Relaxed structures: CdO

In CdO, one Cd atom in 21 (site 2 of 3) was replaced by Cu, In or Bi. All runs used one cell of 42 atoms, in which the atoms and the lattice relaxed.

Cu substituting for Cd (site 2 of 3) in CdO (R3m), 1 in 21, spin-polarized, relaxed in r2SCAN:
{"group": "R3", "cell": {"a": 9.494, "c": 25.868}, "sites": [["Cd", "3a", 0, 0, 0.3034], ["Cd", "3a", 0, 0, 0.8535], ["Cd", "9b", 0.0479, 0.8152, 0.9692], ["Cd", "9b", 0.0511, 0.8105, 0.5244], ["Cd", "9b", 0.0554, 0.8097, 0.7438], ["Cd", "9b", 0.1433, 0.422, 0.08], ["Cd", "9b", 0.1433, 0.4256, 0.3008], ["Cd", "9b", 0.1479, 0.4326, 0.8565], ["Cu", "3a", 0, 0, 0.0804], ["O", "3a", 0, 0, 0.1576], ["O", "3a", 0, 0, 0.3885], ["O", "3a", 0, 0, 0.9381], ["O", "9b", 0.0433, 0.8312, 0.0546], ["O", "9b", 0.0486, 0.8082, 0.8289], ["O", "9b", 0.0509, 0.8091, 0.6097], ["O", "9b", 0.1437, 0.4263, 0.1651], ["O", "9b", 0.1458, 0.4242, 0.386], ["O", "9b", 0.1463, 0.4289, 0.9417]]}

Cu substituting for Cd (site 2 of 3) in CdO (R3m), 1 in 21, spin-polarized, relaxed in PBEsol:
{"group": "R3", "cell": {"a": 9.459, "c": 25.76}, "sites": [["Cd", "3a", 0, 0, 0.1457], ["Cd", "3a", 0, 0, 0.6966], ["Cd", "9b", 0.0485, 0.2334, 0.8106], ["Cd", "9b", 0.0507, 0.2412, 0.3659], ["Cd", "9b", 0.0542, 0.2441, 0.5867], ["Cd", "9b", 0.1427, 0.7207, 0.9227], ["Cd", "9b", 0.1437, 0.7176, 0.1422], ["Cd", "9b", 0.1479, 0.715, 0.6972], ["Cu", "3a", 0, 0, 0.9205], ["O", "3a", 0, 0, 0.061], ["O", "3a", 0, 0, 0.6117], ["O", "3a", 0, 0, 0.8441], ["O", "9b", 0.0506, 0.2402, 0.5015], ["O", "9b", 0.0507, 0.2376, 0.7254], ["O", "9b", 0.0537, 0.2421, 0.2807], ["O", "9b", 0.1419, 0.7152, 0.8375], ["O", "9b", 0.1423, 0.7173, 0.057], ["O", "9b", 0.1629, 0.7101, 0.6116]]}

Cu substituting for Cd (site 2 of 3) in CdO (R3m), 1 in 21, spin-polarized, relaxed in r2SCAN+D3(BJ):
{"group": "R3", "cell": {"a": 9.466, "c": 25.749}, "sites": [["Cd", "3a", 0, 0, 0.1608], ["Cd", "3a", 0, 0, 0.7102], ["Cd", "9b", 0.0479, 0.8154, 0.8262], ["Cd", "9b", 0.0514, 0.8106, 0.3815], ["Cd", "9b", 0.0556, 0.8096, 0.6007], ["Cd", "9b", 0.1433, 0.4255, 0.1578], ["Cd", "9b", 0.1434, 0.4218, 0.9371], ["Cd", "9b", 0.1481, 0.4326, 0.7137], ["Cu", "3a", 0, 0, 0.9377], ["O", "3a", 0, 0, 0.0148], ["O", "3a", 0, 0, 0.2459], ["O", "3a", 0, 0, 0.795], ["O", "9b", 0.0433, 0.8315, 0.9118], ["O", "9b", 0.0487, 0.808, 0.6859], ["O", "9b", 0.0511, 0.8092, 0.4669], ["O", "9b", 0.1438, 0.4261, 0.0224], ["O", "9b", 0.1457, 0.4239, 0.2432], ["O", "9b", 0.1465, 0.429, 0.799]]}

In substituting for Cd (site 2 of 3) in CdO (R3m), 1 in 21, relaxed in r2SCAN:
{"group": "R3", "cell": {"a": 9.569, "c": 25.904}, "sites": [["Cd", "3a", 0, 0, 0.143], ["Cd", "3a", 0, 0, 0.6982], ["Cd", "9b", 0.0479, 0.2379, 0.5872], ["Cd", "9b", 0.0482, 0.2388, 0.366], ["Cd", "9b", 0.0485, 0.2389, 0.8096], ["Cd", "9b", 0.1425, 0.7146, 0.6997], ["Cd", "9b", 0.1444, 0.7163, 0.1429], ["Cd", "9b", 0.145, 0.7146, 0.9212], ["In", "3a", 0, 0, 0.9216], ["O", "3a", 0, 0, 0.0574], ["O", "3a", 0, 0, 0.6132], ["O", "3a", 0, 0, 0.8409], ["O", "9b", 0.0482, 0.2371, 0.7249], ["O", "9b", 0.0492, 0.24, 0.2807], ["O", "9b", 0.0501, 0.2398, 0.5022], ["O", "9b", 0.1425, 0.7142, 0.836], ["O", "9b", 0.1428, 0.7149, 0.0576], ["O", "9b", 0.1523, 0.7112, 0.6128]]}

In substituting for Cd (site 2 of 3) in CdO (R3m), 1 in 21, relaxed in PBEsol:
{"group": "R3", "cell": {"a": 9.523, "c": 25.861}, "sites": [["Cd", "3a", 0, 0, 0.159], ["Cd", "3a", 0, 0, 0.7143], ["Cd", "9b", 0.048, 0.8091, 0.8242], ["Cd", "9b", 0.048, 0.8118, 0.6028], ["Cd", "9b", 0.0495, 0.811, 0.381], ["Cd", "9b", 0.1427, 0.4275, 0.7143], ["Cd", "9b", 0.1428, 0.428, 0.158], ["Cd", "9b", 0.1432, 0.429, 0.9367], ["In", "3a", 0, 0, 0.9357], ["O", "3a", 0, 0, 0.0165], ["O", "3a", 0, 0, 0.2437], ["O", "3a", 0, 0, 0.7997], ["O", "9b", 0.0448, 0.8181, 0.9109], ["O", "9b", 0.0475, 0.8092, 0.6877], ["O", "9b", 0.0481, 0.8095, 0.4661], ["O", "9b", 0.1426, 0.4268, 0.243], ["O", "9b", 0.1437, 0.4271, 0.0215], ["O", "9b", 0.1442, 0.4295, 0.7988]]}

In substituting for Cd (site 2 of 3) in CdO (R3m), 1 in 21, relaxed in r2SCAN+D3(BJ):
{"group": "R3", "cell": {"a": 9.543, "c": 25.769}, "sites": [["Cd", "3a", 0, 0, 0.4285], ["Cd", "3a", 0, 0, 0.8733], ["Cd", "9b", 0.0478, 0.8116, 0.3167], ["Cd", "9b", 0.048, 0.809, 0.5383], ["Cd", "9b", 0.0499, 0.8113, 0.0951], ["Cd", "9b", 0.1428, 0.4279, 0.872], ["Cd", "9b", 0.1431, 0.4279, 0.4284], ["Cd", "9b", 0.1434, 0.4286, 0.6508], ["In", "3a", 0, 0, 0.6497], ["O", "3a", 0, 0, 0.5142], ["O", "3a", 0, 0, 0.7306], ["O", "3a", 0, 0, 0.9584], ["O", "9b", 0.0444, 0.8186, 0.6254], ["O", "9b", 0.0475, 0.8092, 0.4021], ["O", "9b", 0.0482, 0.8096, 0.1806], ["O", "9b", 0.1423, 0.4265, 0.9575], ["O", "9b", 0.1437, 0.4267, 0.736], ["O", "9b", 0.1444, 0.4297, 0.5133]]}

Bi substituting for Cd (site 2 of 3) in CdO (R3m), 1 in 21, relaxed in r2SCAN:
{"group": "R3", "cell": {"a": 9.616, "c": 25.965}, "sites": [["Bi", "3a", 0, 0, 0.6488], ["Cd", "3a", 0, 0, 0.4304], ["Cd", "3a", 0, 0, 0.8719], ["Cd", "9b", 0.042, 0.8118, 0.3181], ["Cd", "9b", 0.0478, 0.8055, 0.537], ["Cd", "9b", 0.0484, 0.8114, 0.0948], ["Cd", "9b", 0.1389, 0.4241, 0.4291], ["Cd", "9b", 0.143, 0.4334, 0.6503], ["Cd", "9b", 0.1432, 0.4299, 0.8723], ["O", "3a", 0, 0, 0.5164], ["O", "3a", 0, 0, 0.7342], ["O", "3a", 0, 0, 0.9568], ["O", "9b", 0.0468, 0.81, 0.1798], ["O", "9b", 0.047, 0.8097, 0.4032], ["O", "9b", 0.0471, 0.8049, 0.6241], ["O", "9b", 0.1397, 0.4293, 0.9574], ["O", "9b", 0.1423, 0.4295, 0.5135], ["O", "9b", 0.1434, 0.4275, 0.7352]]}

Bi substituting for Cd (site 2 of 3) in CdO (R3m), 1 in 21, relaxed in PBEsol:
{"group": "R3", "cell": {"a": 9.566, "c": 25.942}, "sites": [["Bi", "3a", 0, 0, 0.0648], ["Cd", "3a", 0, 0, 0.2841], ["Cd", "3a", 0, 0, 0.8422], ["Cd", "9b", 0.0429, 0.2333, 0.7304], ["Cd", "9b", 0.0468, 0.2368, 0.5085], ["Cd", "9b", 0.0482, 0.243, 0.9516], ["Cd", "9b", 0.1392, 0.7144, 0.8439], ["Cd", "9b", 0.1446, 0.7151, 0.286], ["Cd", "9b", 0.1455, 0.7092, 0.0628], ["O", "3a", 0, 0, 0.1985], ["O", "3a", 0, 0, 0.7576], ["O", "3a", 0, 0, 0.9791], ["O", "9b", 0.0444, 0.2376, 0.4237], ["O", "9b", 0.0462, 0.2373, 0.8675], ["O", "9b", 0.0492, 0.239, 0.6458], ["O", "9b", 0.1384, 0.7139, 0.7571], ["O", "9b", 0.1429, 0.7137, 0.978], ["O", "9b", 0.1434, 0.7135, 0.2013]]}

Bi substituting for Cd (site 2 of 3) in CdO (R3m), 1 in 21, relaxed in r2SCAN+D3(BJ):
{"group": "R3", "cell": {"a": 9.593, "c": 25.807}, "sites": [["Bi", "3a", 0, 0, 0.0662], ["Cd", "3a", 0, 0, 0.2836], ["Cd", "3a", 0, 0, 0.8425], ["Cd", "9b", 0.043, 0.2333, 0.7308], ["Cd", "9b", 0.0466, 0.2368, 0.5088], ["Cd", "9b", 0.0481, 0.2422, 0.9521], ["Cd", "9b", 0.1385, 0.7147, 0.8441], ["Cd", "9b", 0.145, 0.7153, 0.2862], ["Cd", "9b", 0.145, 0.7081, 0.0628], ["O", "3a", 0, 0, 0.1972], ["O", "3a", 0, 0, 0.7574], ["O", "3a", 0, 0, 0.9806], ["O", "9b", 0.0433, 0.2373, 0.4234], ["O", "9b", 0.0459, 0.2369, 0.8674], ["O", "9b", 0.0495, 0.2393, 0.6456], ["O", "9b", 0.1373, 0.7138, 0.7568], ["O", "9b", 0.1431, 0.7136, 0.9774], ["O", "9b", 0.1434, 0.7133, 0.201]]}
